Relaxed structures: HfMoCN

In HfMoCN, one Mo atom in 9 (3-fold site) was replaced by In, W or Bi. All runs used one cell of 36 atoms, in which the atoms and the lattice relaxed.

HfMoCN (P31m), relaxed in PBEsol:
{"group": "P31m", "cell": {"a": 5.25, "c": 5.875}, "sites": [["C", "3c", 0, 0.5804, 0.0176], ["Hf", "1a", 0, 0, 0.0036], ["Hf", "2b", "1/3", "2/3", 0.7453], ["Mo", "1a", 0, 0, 0.5023], ["Mo", "2b", "1/3", "2/3", 0.2444], ["N", "3c", 0, 0.6203, 0.4873]]}

HfMoCN (P31m), relaxed in HSE06:
{"group": "P31m", "cell": {"a": 5.266, "c": 5.888}, "sites": [["C", "3c", 0, 0.5813, 0.9804], ["Hf", "1a", 0, 0, 0.9988], ["Hf", "2b", "1/3", "2/3", 0.2554], ["Mo", "1a", 0, 0, 0.4934], ["Mo", "2b", "1/3", "2/3", 0.7578], ["N", "3c", 0, 0.6231, 0.5134]]}

HfMoCN (P31m), relaxed in HISS:
{"group": "P31m", "cell": {"a": 5.251, "c": 5.87}, "sites": [["C", "3c", 0, 0.5815, 0.0202], ["Hf", "1a", 0, 0, 0.9998], ["Hf", "2b", "1/3", "2/3", 0.7445], ["Mo", "1a", 0, 0, 0.5088], ["Mo", "2b", "1/3", "2/3", 0.241], ["N", "3c", 0, 0.6238, 0.4866]]}

In substituting for Mo (3-fold site) in HfMoCN (P31m), 1 in 9, relaxed in r2SCAN:
{"group": "R3m", "cell": {"a": 9.212, "c": 17.724}, "sites": [["C", "9b", 0.0509, 0.5255, 0.0071], ["C", "9b", 0.0549, 0.5275, 0.3383], ["C", "9b", 0.0589, 0.5294, 0.6703], ["Hf", "3a", 0, 0, 0.0132], ["Hf", "3a", 0, 0, 0.3392], ["Hf", "3a", 0, 0, 0.6577], ["Hf", "18c", 0.001, 0.3353, 0.9144], ["In", "3a", 0, 0, 0.8475], ["Mo", "3a", 0, 0, 0.1688], ["Mo", "3a", 0, 0, 0.5025], ["Mo", "18c", 0.0015, 0.3399, 0.747], ["N", "9b", 0.062, 0.531, 0.4921], ["N", "9b", 0.0779, 0.5389, 0.1628], ["N", "9b", 0.0786, 0.5393, 0.8303]]}

In substituting for Mo (3-fold site) in HfMoCN (P31m), 1 in 9, relaxed in PBEsol:
{"group": "R3m", "cell": {"a": 9.137, "c": 17.665}, "sites": [["C", "9b", 0.0491, 0.5245, 0.0067], ["C", "9b", 0.0528, 0.5264, 0.3386], ["C", "9b", 0.0565, 0.5283, 0.6703], ["Hf", "3a", 0, 0, 0.0124], ["Hf", "3a", 0, 0, 0.3395], ["Hf", "3a", 0, 0, 0.6589], ["Hf", "18c", 0.0009, 0.3325, 0.2479], ["In", "3a", 0, 0, 0.8463], ["Mo", "3a", 0, 0, 0.1676], ["Mo", "3a", 0, 0, 0.5016], ["Mo", "18c", 0.0009, 0.3392, 0.7477], ["N", "9b", 0.0598, 0.5299, 0.4923], ["N", "9b", 0.0773, 0.5386, 0.1624], ["N", "9b", 0.0779, 0.539, 0.8298]]}

In substituting for Mo (3-fold site) in HfMoCN (P31m), 1 in 9, relaxed in HSE06:
{"group": "R3m", "cell": {"a": 9.17, "c": 17.679}, "sites": [["C", "9b", 0.0484, 0.5242, 0.0081], ["C", "9b", 0.0522, 0.5261, 0.3384], ["C", "9b", 0.0583, 0.5291, 0.6709], ["Hf", "3a", 0, 0, 0.0129], ["Hf", "3a", 0, 0, 0.3382], ["Hf", "3a", 0, 0, 0.6577], ["Hf", "18c", 0.0009, 0.3319, 0.2475], ["In", "3a", 0, 0, 0.8457], ["Mo", "3a", 0, 0, 0.17], ["Mo", "3a", 0, 0, 0.5031], ["Mo", "18c", 0.0021, 0.3412, 0.7472], ["N", "9b", 0.0622, 0.5311, 0.4913], ["N", "9b", 0.0784, 0.5392, 0.8301], ["N", "9b", 0.0787, 0.5393, 0.1625]]}

In substituting for Mo (3-fold site) in HfMoCN (P31m), 1 in 9, relaxed in HISS:
{"group": "R3m", "cell": {"a": 9.143, "c": 17.621}, "sites": [["C", "9b", 0.0481, 0.524, 0.0085], ["C", "9b", 0.0521, 0.5261, 0.3383], ["C", "9b", 0.0589, 0.5294, 0.6712], ["Hf", "3a", 0, 0, 0.0132], ["Hf", "3a", 0, 0, 0.3371], ["Hf", "3a", 0, 0, 0.6573], ["Hf", "18c", 0.0009, 0.3318, 0.2474], ["In", "3a", 0, 0, 0.8458], ["Mo", "3a", 0, 0, 0.1713], ["Mo", "3a", 0, 0, 0.5037], ["Mo", "18c", 0.0027, 0.3419, 0.7469], ["N", "9b", 0.064, 0.532, 0.491], ["N", "9b", 0.0783, 0.5392, 0.8302], ["N", "9b", 0.0788, 0.5394, 0.1626]]}

W substituting for Mo (3-fold site) in HfMoCN (P31m), 1 in 9, relaxed in r2SCAN:
{"group": "R3m", "cell": {"a": 9.162, "c": 17.735}, "sites": [["C", "9b", 0.0548, 0.5274, 0.3395], ["C", "9b", 0.0551, 0.5275, 0.6726], ["C", "9b", 0.0554, 0.5277, 0.0057], ["Hf", "3a", 0, 0, 0.0007], ["Hf", "3a", 0, 0, 0.3342], ["Hf", "3a", 0, 0, 0.6666], ["Hf", "18c", 0.0003, 0.3335, 0.2485], ["Mo", "3a", 0, 0, 0.1689], ["Mo", "3a", 0, 0, 0.5022], ["Mo", "18c", 0.0001, 0.3326, 0.4138], ["N", "9b", 0.0814, 0.5407, 0.1627], ["N", "9b", 0.0816, 0.5408, 0.8294], ["N", "9b", 0.0844, 0.5422, 0.496], ["W", "3a", 0, 0, 0.8359]]}

W substituting for Mo (3-fold site) in HfMoCN (P31m), 1 in 9, relaxed in PBEsol:
{"group": "R3m", "cell": {"a": 9.091, "c": 17.653}, "sites": [["C", "9b", 0.0532, 0.5266, 0.3394], ["C", "9b", 0.0533, 0.5267, 0.6725], ["C", "9b", 0.0538, 0.5269, 0.0057], ["Hf", "3a", 0, 0, 0.001], ["Hf", "3a", 0, 0, 0.3344], ["Hf", "3a", 0, 0, 0.6672], ["Hf", "18c", 0.0002, 0.3334, 0.2485], ["Mo", "3a", 0, 0, 0.1678], ["Mo", "3a", 0, 0, 0.5011], ["Mo", "18c", 0.0001, 0.3328, 0.4146], ["N", "9b", 0.0803, 0.5401, 0.1624], ["N", "9b", 0.0804, 0.5402, 0.8291], ["N", "9b", 0.0823, 0.5412, 0.4957], ["W", "3a", 0, 0, 0.8347]]}

W substituting for Mo (3-fold site) in HfMoCN (P31m), 1 in 9, relaxed in HSE06:
{"group": "R3m", "cell": {"a": 9.117, "c": 17.699}, "sites": [["C", "9b", 0.0532, 0.5266, 0.34], ["C", "9b", 0.0539, 0.5269, 0.6732], ["C", "9b", 0.0546, 0.5273, 0.0063], ["Hf", "3a", 0, 0, 0.001], ["Hf", "3a", 0, 0, 0.3338], ["Hf", "3a", 0, 0, 0.6658], ["Hf", "18c", 0.0004, 0.3334, 0.2484], ["Mo", "3a", 0, 0, 0.1692], ["Mo", "3a", 0, 0, 0.5027], ["Mo", "18c", 0.0003, 0.3324, 0.4139], ["N", "9b", 0.082, 0.541, 0.1623], ["N", "9b", 0.0821, 0.541, 0.829], ["N", "9b", 0.0847, 0.5423, 0.4953], ["W", "3a", 0, 0, 0.8357]]}

W substituting for Mo (3-fold site) in HfMoCN (P31m), 1 in 9, relaxed in HISS:
{"group": "R3m", "cell": {"a": 9.091, "c": 17.651}, "sites": [["C", "9b", 0.0529, 0.5265, 0.3401], ["C", "9b", 0.0539, 0.5269, 0.6734], ["C", "9b", 0.0549, 0.5275, 0.0065], ["Hf", "3a", 0, 0, 0.0011], ["Hf", "3a", 0, 0, 0.3334], ["Hf", "3a", 0, 0, 0.6652], ["Hf", "18c", 0.0004, 0.3334, 0.2484], ["Mo", "3a", 0, 0, 0.1699], ["Mo", "3a", 0, 0, 0.5034], ["Mo", "18c", 0.0005, 0.3323, 0.4135], ["N", "9b", 0.0824, 0.5412, 0.1624], ["N", "9b", 0.0825, 0.5412, 0.829], ["N", "9b", 0.0854, 0.5427, 0.4953], ["W", "3a", 0, 0, 0.8361]]}

Bi substituting for Mo (3-fold site) in HfMoCN (P31m), 1 in 9, relaxed in r2SCAN:
{"group": "R3m", "cell": {"a": 9.282, "c": 17.616}, "sites": [["Bi", "3a", 0, 0, 0.83], ["C", "9b", 0.0537, 0.5268, 0.3394], ["C", "9b", 0.054, 0.527, 0.0074], ["C", "9b", 0.0593, 0.5297, 0.67], ["Hf", "3a", 0, 0, 0.0086], ["Hf", "3a", 0, 0, 0.3425], ["Hf", "3a", 0, 0, 0.6601], ["Hf", "18c", 0.0007, 0.3371, 0.915], ["Mo", "3a", 0, 0, 0.1648], ["Mo", "3a", 0, 0, 0.5023], ["Mo", "18c", 0.0019, 0.3406, 0.7479], ["N", "9b", 0.0369, 0.5185, 0.495], ["N", "9b", 0.0769, 0.5384, 0.8292], ["N", "9b", 0.0775, 0.5387, 0.1637]]}

Bi substituting for Mo (3-fold site) in HfMoCN (P31m), 1 in 9, relaxed in PBEsol:
{"group": "R3m", "cell": {"a": 9.204, "c": 17.568}, "sites": [["Bi", "3a", 0, 0, 0.8299], ["C", "9b", 0.052, 0.526, 0.0072], ["C", "9b", 0.0522, 0.5261, 0.3396], ["C", "9b", 0.0568, 0.5284, 0.6702], ["Hf", "3a", 0, 0, 0.0081], ["Hf", "3a", 0, 0, 0.3419], ["Hf", "3a", 0, 0, 0.6602], ["Hf", "18c", 0.0008, 0.3369, 0.9152], ["Mo", "3a", 0, 0, 0.1644], ["Mo", "3a", 0, 0, 0.5013], ["Mo", "18c", 0.0014, 0.3398, 0.7485], ["N", "9b", 0.0348, 0.5174, 0.4949], ["N", "9b", 0.0762, 0.5381, 0.8289], ["N", "9b", 0.0772, 0.5386, 0.1631]]}

Bi substituting for Mo (3-fold site) in HfMoCN (P31m), 1 in 9, relaxed in HSE06:
{"group": "R3m", "cell": {"a": 9.237, "c": 17.574}, "sites": [["Bi", "3a", 0, 0, 0.829], ["C", "9b", 0.0509, 0.5255, 0.3397], ["C", "9b", 0.052, 0.526, 0.0081], ["C", "9b", 0.0578, 0.5289, 0.6706], ["Hf", "3a", 0, 0, 0.0085], ["Hf", "3a", 0, 0, 0.3426], ["Hf", "3a", 0, 0, 0.6598], ["Hf", "18c", 0.001, 0.3371, 0.9149], ["Mo", "3a", 0, 0, 0.1646], ["Mo", "3a", 0, 0, 0.5027], ["Mo", "18c", 0.002, 0.3411, 0.7481], ["N", "9b", 0.0366, 0.5183, 0.4944], ["N", "9b", 0.0765, 0.5383, 0.8288], ["N", "9b", 0.0776, 0.5388, 0.1634]]}

Bi substituting for Mo (3-fold site) in HfMoCN (P31m), 1 in 9, relaxed in HISS:
{"group": "R3m", "cell": {"a": 9.215, "c": 17.507}, "sites": [["Bi", "3a", 0, 0, 0.8288], ["C", "9b", 0.0503, 0.5251, 0.3396], ["C", "9b", 0.0517, 0.5258, 0.0084], ["C", "9b", 0.0586, 0.5293, 0.6708], ["Hf", "3a", 0, 0, 0.0085], ["Hf", "3a", 0, 0, 0.3419], ["Hf", "3a", 0, 0, 0.6595], ["Hf", "18c", 0.0009, 0.3373, 0.9148], ["Mo", "3a", 0, 0, 0.1654], ["Mo", "3a", 0, 0, 0.5035], ["Mo", "18c", 0.0025, 0.3418, 0.7479], ["N", "9b", 0.0378, 0.5189, 0.4943], ["N", "9b", 0.0765, 0.5383, 0.8289], ["N", "9b", 0.0772, 0.5386, 0.1635]]}
